Computed properties of TiTaSiGe (Pmmn)

TiTaSiGe was modelled from TiNbSiGe (Pm; itself made from TiSi by substitution) by replacing Nb by Ta.

How was it computed?
The geometry is from PBE (GPAW, 550 eV cutoff) under symmetry constraints. Values from the machine-learned potential PET-OMat-S follow a separate relaxation.

Computing times, on virtual CPUs of a shared server
Method | k-points | One run
PBE (GPAW) | 8×11×5 | 3.2 min on 4 CPUs
PET-OMat-S | n/a | under 1 s on 1 CPU
One run is the wall time to compute the 8-atom cell from scratch, at fixed geometry with those k-points, plus any analysis of its bands, orbitals and charges, which differs between methods.

The density of states is a broadened average over interpolated bands, and can be 20% or more from the value at the Fermi level itself.

What does the calculation predict?
Property | PBE | PET-OMat-S
Formation energy (eV/atom) | −0.346 | −0.336
Volume per atom (Å³) | 15.95 | 15.97
Bulk modulus (GPa) | n/a | 144
Density of states within 0.4 eV of E_F (states/eV per atom) | 0.50 | n/a

It has no band gap in PBE, and the states at the Fermi level are mainly Ti d and Ta d.

What is known of its stability?
At 0 K, PET-OMat-S finds a vibration that is very soft or unstable.

Where are the atoms?
{"space_group": "Pmmn (No. 59, origin choice 1)", "abc_angstrom": [3.621, 4.655, 7.569], "angles": [90, 90, 90], "sites": [["Si", "2a", 0, 0, 0.4944], ["Ti", "2b", 0.5, 0, 0.2586], ["Ge", "2a", 0, 0, 0.0052], ["Ta", "2b", 0, 0.5, 0.2592]]}